Relaxed structures: SrCaSi4

In SrCaSi4, one Ca atom in 4 was replaced by Na, Sc or Cd. All runs used one cell of 24 atoms, in which the atoms and the lattice relaxed.

SrCaSi4 (P-3m1), relaxed in r2SCAN (VASP):
{"group": "P-3m1", "cell": {"a": 3.932, "c": 10.039}, "sites": [["Ca", "1b", 0, 0, 0.5], ["Si", "2d", "1/3", "2/3", 0.2184], ["Si", "2d", "1/3", "2/3", 0.7017], ["Sr", "1a", 0, 0, 0]]}

SrCaSi4 (P-3m1), relaxed in PBEsol (Quantum ESPRESSO):
{"group": "P-3m1", "cell": {"a": 3.917, "c": 9.798}, "sites": [["Ca", "1b", 0, 0, 0.5], ["Si", "2d", "1/3", "2/3", 0.2182], ["Si", "2d", "1/3", "2/3", 0.7009], ["Sr", "1a", 0, 0, 0]]}

SrCaSi4 (P-3m1), relaxed in r2SCAN-L (VASP):
{"group": "P-3m1", "cell": {"a": 3.919, "c": 10.016}, "sites": [["Ca", "1b", 0, 0, 0.5], ["Si", "2d", "1/3", "2/3", 0.2996], ["Si", "2d", "1/3", "2/3", 0.782], ["Sr", "1a", 0, 0, 0]]}

SrCaSi4 (P-3m1), relaxed in LAK (VASP):
{"group": "P-3m1", "cell": {"a": 3.924, "c": 10.179}, "sites": [["Ca", "1b", 0, 0, 0.5], ["Si", "2d", "1/3", "2/3", 0.2194], ["Si", "2d", "1/3", "2/3", 0.7014], ["Sr", "1a", 0, 0, 0]]}

SrCaSi4 (P-3m1), relaxed in vdW-DF-C09 (SIESTA):
{"group": "P-3m1", "cell": {"a": 3.942, "c": 9.85}, "sites": [["Ca", "1b", 0, 0, 0.5], ["Si", "2d", "1/3", "2/3", 0.3015], ["Si", "2d", "1/3", "2/3", 0.7835], ["Sr", "1a", 0, 0, 0]]}

Na substituting for Ca in SrCaSi4 (P-3m1), 1 in 4, relaxed in r2SCAN (VASP):
{"group": "P-3m1", "cell": {"a": 7.832, "c": 10.186}, "sites": [["Ca", "3f", 0, 0.5, 0.5], ["Na", "1b", 0, 0, 0.5], ["Si", "2d", "1/3", "2/3", 0.2971], ["Si", "2d", "1/3", "2/3", 0.7848], ["Si", "6i", 0.1665, 0.3331, 0.2178], ["Si", "6i", 0.167, 0.334, 0.7023], ["Sr", "1a", 0, 0, 0], ["Sr", "3e", 0, 0.5, 0]]}

Na substituting for Ca in SrCaSi4 (P-3m1), 1 in 4, relaxed in PBEsol (Quantum ESPRESSO):
{"group": "P-3m1", "cell": {"a": 7.809, "c": 9.921}, "sites": [["Ca", "3f", 0, 0.5, 0.5], ["Na", "1b", 0, 0, 0.5], ["Si", "2d", "1/3", "2/3", 0.297], ["Si", "2d", "1/3", "2/3", 0.7831], ["Si", "6i", 0.1666, 0.3332, 0.2179], ["Si", "6i", 0.1668, 0.3336, 0.7024], ["Sr", "1a", 0, 0, 0], ["Sr", "3e", 0, 0.5, 0]]}

Na substituting for Ca in SrCaSi4 (P-3m1), 1 in 4, relaxed in r2SCAN-L (VASP):
{"group": "P-3m1", "cell": {"a": 7.801, "c": 10.173}, "sites": [["Ca", "3f", 0, 0.5, 0.5], ["Na", "1b", 0, 0, 0.5], ["Si", "2d", "1/3", "2/3", 0.2984], ["Si", "2d", "1/3", "2/3", 0.7856], ["Si", "6i", 0.1665, 0.3329, 0.2171], ["Si", "6i", 0.167, 0.3341, 0.7008], ["Sr", "1a", 0, 0, 0], ["Sr", "3e", 0, 0.5, 0]]}

Na substituting for Ca in SrCaSi4 (P-3m1), 1 in 4, relaxed in LAK (VASP):
{"group": "P-3m1", "cell": {"a": 7.819, "c": 10.34}, "sites": [["Ca", "3f", 0, 0.5, 0.5], ["Na", "1b", 0, 0, 0.5], ["Si", "2d", "1/3", "2/3", 0.2977], ["Si", "2d", "1/3", "2/3", 0.7851], ["Si", "6i", 0.1664, 0.3328, 0.2185], ["Si", "6i", 0.1673, 0.3346, 0.7017], ["Sr", "1a", 0, 0, 0], ["Sr", "3e", 0, 0.5, 0]]}

Na substituting for Ca in SrCaSi4 (P-3m1), 1 in 4, relaxed in vdW-DF-C09 (SIESTA):
{"group": "P-3m1", "cell": {"a": 7.857, "c": 9.974}, "sites": [["Ca", "3f", 0, 0.5, 0.5], ["Na", "1b", 0, 0, 0.5], ["Si", "2d", "1/3", "2/3", 0.2993], ["Si", "2d", "1/3", "2/3", 0.7853], ["Si", "6i", 0.1665, 0.3331, 0.2162], ["Si", "6i", 0.1668, 0.3336, 0.6996], ["Sr", "1a", 0, 0, 0], ["Sr", "3e", 0, 0.5, 0]]}

Sc substituting for Ca in SrCaSi4 (P-3m1), 1 in 4, relaxed in r2SCAN (VASP):
{"group": "P-3m1", "cell": {"a": 7.868, "c": 9.771}, "sites": [["Ca", "3f", 0, 0.5, 0.5], ["Sc", "1b", 0, 0, 0.5], ["Si", "2d", "1/3", "2/3", 0.2965], ["Si", "2d", "1/3", "2/3", 0.7651], ["Si", "6i", 0.162, 0.324, 0.6954], ["Si", "6i", 0.1663, 0.3326, 0.2206], ["Sr", "1a", 0, 0, 0], ["Sr", "3e", 0, 0.5, 0]]}

Sc substituting for Ca in SrCaSi4 (P-3m1), 1 in 4, relaxed in PBEsol (Quantum ESPRESSO):
{"group": "P-3m1", "cell": {"a": 7.843, "c": 9.515}, "sites": [["Ca", "3f", 0, 0.5, 0.5], ["Sc", "1b", 0, 0, 0.5], ["Si", "2d", "1/3", "2/3", 0.297], ["Si", "2d", "1/3", "2/3", 0.7657], ["Si", "6i", 0.1623, 0.3247, 0.6944], ["Si", "6i", 0.1663, 0.3326, 0.2209], ["Sr", "1a", 0, 0, 0], ["Sr", "3e", 0, 0.5, 0]]}

Sc substituting for Ca in SrCaSi4 (P-3m1), 1 in 4, relaxed in r2SCAN-L (VASP):
{"group": "P-3m1", "cell": {"a": 7.841, "c": 9.766}, "sites": [["Ca", "3f", 0, 0.5, 0.5], ["Sc", "1b", 0, 0, 0.5], ["Si", "2d", "1/3", "2/3", 0.2984], ["Si", "2d", "1/3", "2/3", 0.7659], ["Si", "6i", 0.1618, 0.3236, 0.6939], ["Si", "6i", 0.1663, 0.3327, 0.2198], ["Sr", "1a", 0, 0, 0], ["Sr", "3e", 0, 0.5, 0]]}

Sc substituting for Ca in SrCaSi4 (P-3m1), 1 in 4, relaxed in LAK (VASP):
{"group": "P-3m1", "cell": {"a": 7.839, "c": 9.933}, "sites": [["Ca", "3f", 0, 0.5, 0.5], ["Sc", "1b", 0, 0, 0.5], ["Si", "2d", "1/3", "2/3", 0.2981], ["Si", "2d", "1/3", "2/3", 0.7649], ["Si", "6i", 0.1619, 0.3239, 0.6949], ["Si", "6i", 0.1664, 0.3327, 0.2208], ["Sr", "1a", 0, 0, 0], ["Sr", "3e", 0, 0.5, 0]]}

Sc substituting for Ca in SrCaSi4 (P-3m1), 1 in 4, relaxed in vdW-DF-C09 (SIESTA):
{"group": "P-3m1", "cell": {"a": 7.89, "c": 9.577}, "sites": [["Ca", "3f", 0, 0.5, 0.5], ["Sc", "1b", 0, 0, 0.5], ["Si", "2d", "1/3", "2/3", 0.2997], ["Si", "2d", "1/3", "2/3", 0.7676], ["Si", "6i", 0.1621, 0.3241, 0.6923], ["Si", "6i", 0.1663, 0.3327, 0.219], ["Sr", "1a", 0, 0, 0], ["Sr", "3e", 0, 0.5, 0]]}

Cd substituting for Ca in SrCaSi4 (P-3m1), 1 in 4, relaxed in r2SCAN (VASP):
{"group": "P-3m1", "cell": {"a": 7.809, "c": 10.196}, "sites": [["Ca", "3f", 0, 0.5, 0.5], ["Cd", "1b", 0, 0, 0.5], ["Si", "2d", "1/3", "2/3", 0.2979], ["Si", "2d", "1/3", "2/3", 0.7729], ["Si", "6i", 0.1623, 0.3245, 0.7005], ["Si", "6i", 0.1673, 0.3346, 0.2149], ["Sr", "1a", 0, 0, 0], ["Sr", "3e", 0, 0.5, 0]]}

Cd substituting for Ca in SrCaSi4 (P-3m1), 1 in 4, relaxed in PBEsol (Quantum ESPRESSO):
{"group": "P-3m1", "cell": {"a": 7.79, "c": 9.921}, "sites": [["Ca", "3f", 0, 0.5, 0.5], ["Cd", "1b", 0, 0, 0.5], ["Si", "2d", "1/3", "2/3", 0.2978], ["Si", "2d", "1/3", "2/3", 0.7705], ["Si", "6i", 0.1618, 0.3237, 0.6994], ["Si", "6i", 0.1673, 0.3346, 0.2149], ["Sr", "1a", 0, 0, 0], ["Sr", "3e", 0, 0.5, 0]]}

Cd substituting for Ca in SrCaSi4 (P-3m1), 1 in 4, relaxed in r2SCAN-L (VASP):
{"group": "P-3m1", "cell": {"a": 7.78, "c": 10.205}, "sites": [["Ca", "3f", 0, 0.5, 0.5], ["Cd", "1b", 0, 0, 0.5], ["Si", "2d", "1/3", "2/3", 0.2997], ["Si", "2d", "1/3", "2/3", 0.7751], ["Si", "6i", 0.1626, 0.3253, 0.6996], ["Si", "6i", 0.1673, 0.3346, 0.2146], ["Sr", "1a", 0, 0, 0], ["Sr", "3e", 0, 0.5, 0]]}

Cd substituting for Ca in SrCaSi4 (P-3m1), 1 in 4, relaxed in LAK (VASP):
{"group": "P-3m1", "cell": {"a": 7.791, "c": 10.393}, "sites": [["Ca", "3f", 0, 0.5, 0.5], ["Cd", "1b", 0, 0, 0.5], ["Si", "2d", "1/3", "2/3", 0.2991], ["Si", "2d", "1/3", "2/3", 0.7748], ["Si", "6i", 0.1632, 0.3265, 0.7012], ["Si", "6i", 0.1674, 0.3347, 0.2159], ["Sr", "1a", 0, 0, 0], ["Sr", "3e", 0, 0.5, 0]]}

Cd substituting for Ca in SrCaSi4 (P-3m1), 1 in 4, relaxed in vdW-DF-C09 (SIESTA):
{"group": "P-3m1", "cell": {"a": 7.838, "c": 9.958}, "sites": [["Ca", "3f", 0, 0.5, 0.5], ["Cd", "1b", 0, 0, 0.5], ["Si", "2d", "1/3", "2/3", 0.3004], ["Si", "2d", "1/3", "2/3", 0.7729], ["Si", "6i", 0.1617, 0.3234, 0.6968], ["Si", "6i", 0.1673, 0.3347, 0.2138], ["Sr", "1a", 0, 0, 0], ["Sr", "3e", 0, 0.5, 0]]}
